Crystal record: Co5NiAl2 (I4/mmm)

Co5NiAl2 was built from Ni3Al (Pm-3m) by replacing 83.3% of the Ni by Co in an ordered pattern.

How was it computed?
r2SCAN: meta-GGA DFT (our DFT code), gave the structure
HSE06: hybrid DFT (our DFT code), relaxed for itself
PBEsol: plane-wave DFT (our DFT code), relaxed for itself

Computing times, on virtual CPUs of a shared AMD EPYC server
Method | k-points | One run
r2SCAN (our DFT code) | 9×9×9 | 3.1 min on 1 CPU
PBEsol (our DFT code) | 9×9×9 | 63 s on 1 CPU
r2SCAN+rVV10 (our DFT code) | 9×9×9 | 93 s on 1 CPU
HSE06 (our DFT code) | 7×7×7 | 1.8 min on 8 CPUs
RPA@PBEsol (VASP) | n/a | not given
PBEsol+DMFT (w2dynamics) | 12×12×12 | not given
One run is the wall time to compute the 8-atom cell from scratch, at fixed geometry with those k-points, plus any analysis of its bands, orbitals and charges, which differs between methods. The RPA's time for a cell covers about twenty starts of its program, on the primitive cell and several k-meshes, which count as one run. DMFT's k-points and times are for primitive cells, which can have fewer atoms, and one run covers its bands and all the iterations of its loop.

r2SCAN tends to overstate a metal's moments. HSE06 tends to make a metal's bands too wide and its moments too large, so a GGA is often nearer to measurement. The density of states is a broadened average over interpolated bands, and can be 20% or more from the value at the Fermi level itself. Bulk Co5NiAl2 was computed with parallel spins. At its relaxed geometry under PBEsol, one antiparallel start ends about 30 meV per magnetic atom higher, and no other order was tried. That test may not hold for r2SCAN, which finds much larger moments.

Where are the atoms?
data_Co5NiAl2
_symmetry_space_group_name_H-M 'I4/mmm'
_symmetry_Int_Tables_number 139
_cell_length_a 4.96
_cell_length_b 4.96
_cell_length_c 7.363
_cell_angle_alpha 90
_cell_angle_beta 90
_cell_angle_gamma 90
loop_
_atom_site_label
_atom_site_fract_x
_atom_site_fract_y
_atom_site_fract_z
Al1 0 0.5 0
Co1 0.25 0.25 0.25
Co2 0 0 0.5
Ni1 0 0 0

What is known of its stability?
At 0 K, r2SCAN finds no imaginary vibration at the zone centre. The RPA's numerical error is about 5 meV per atom in a crystal with a clear gap and 15 in one without (40 in a magnetic metal), or at times three times that, so it doesn't resolve smaller differences. Its formation energies count from magnetic elements whose own energies can be 0.1 to 0.2 eV per atom off. In RPA@PBEsol (VASP), at the r2SCAN geometry and so with some strain energy, this crystal's formation energy from the elements is −0.208 eV/atom.

What does the calculation predict?
Property | r2SCAN | HSE06 | PBEsol
Formation energy (eV/atom) | −0.216 | −0.369 | −0.218
Spin moment per atom (μB) | 0.94 | 1.05 | 0.82
Volume per atom (Å³) | 11.32 | 11.84 | 10.97
Bulk modulus (GPa) | n/a | 155 | 205
Density of states within 0.4 eV of E_F (states/eV per atom) | 0.64 | 0.32 | 1.34
Shear modulus (GPa) | n/a | 43 | 61

It has no band gap in r2SCAN, and the states at the Fermi level are mainly Co d. It has none in HSE06 either. The force field MEAM disagrees on the shear modulus, giving 109 GPa. Dynamical mean-field theory (PBEsol+DMFT in w2dynamics; U = 7.3 eV and J = 0.88 eV on Co d; U = 8.5 eV and J = 0.93 eV on Ni d) describes the paramagnet at 600 K. Such results depend on U and J. The paramagnet is a Fermi liquid. It has a mass enhancement of 2.2 and unscreened d moments of up to 0.7 μB.